Co3Ni2Cu5 (P3m1)

The starting structure is that of Co (P6_3/mmc), with 1/2 of the Co replaced by Cu and 1/5 of the Co replaced by Ni in one ordered arrangement.

Our DFT code relaxed the cell in r2SCAN, with our DFT code's soft PAW datasets, plane waves to 500 eV, Gaussian smearing of 0.1 eV. That geometry also served for PBEsol+SOC (VASP). A copy was also relaxed with PBEsol (our DFT code).

Computing times, on virtual CPUs of a shared AMD EPYC server
Method | k-points | One run
r2SCAN (our DFT code) | 15×15×2 | 2.5 min on 4 CPUs
r2SCAN (VASP) | 15×15×2 | not given
PBEsol (our DFT code) | 15×15×2 | 70 s on 6 CPUs
PBEsol+SOC (VASP) | 15×15×2 | not given
OFR2 (VASP) | 15×15×2 | not given
HSE06 (our DFT code) | 14×14×2 | 3.5 min on 16 CPUs
HSEsol (our DFT code) | 14×14×2 | 2 min on 16 CPUs
PBEsol+DMFT (w2dynamics) | 20×20×2 | not given
One run is the wall time to compute the 10-atom cell from scratch, at fixed geometry with those k-points, plus any analysis of its bands, orbitals and charges, which differs between methods. DMFT's k-points and times are for primitive cells, which can have fewer atoms, and one run covers its bands and all the iterations of its loop.

r2SCAN tends to overstate a metal's moments. The density of states is a broadened average over interpolated bands, and can be 20% or more from the value at the Fermi level itself. The spins were started parallel, and another order may lie lower.

Formation energy (eV/atom): r2SCAN gives 0.037, PBEsol gives 0.036
Density of states within 0.4 eV of E_F (states/eV per atom): r2SCAN gives 0.64, PBEsol gives 0.75, PBEsol+SOC gives 0.77

The hybrid HSEsol in our DFT code disagrees on the density of states within 0.4 eV of E_F, giving 0.40 states/eV per atom. The hybrid HSE06 in our DFT code disagrees on the density of states within 0.4 eV of E_F, giving 0.40 states/eV per atom. Local-orbital LDA in the program CP2K has no result, as it failed a test of convergence. LAK in the program VASP has no result, as it failed a test of convergence.

At 0 K, the machine-learned potential PET-OMat-S finds no imaginary vibration at the zone centre. In r2SCAN it is unstable against its elements.

Trigonal, P3m1 (No. 156), with a = 2.491 Å, c = 20.562 Å
Co 1c (2/3, 1/3, 0.3503), 1c (2/3, 1/3, 0.7524), 1b (1/3, 2/3, 0.8463)
Ni 1b (1/3, 2/3, 0.2538), 1b (1/3, 2/3, 0.4470)
Cu 1b (1/3, 2/3, 0.0509), 1c (2/3, 1/3, 0.1527), 1c (2/3, 1/3, 0.5480), 1b (1/3, 2/3, 0.6498), 1c (2/3, 1/3, 0.9489)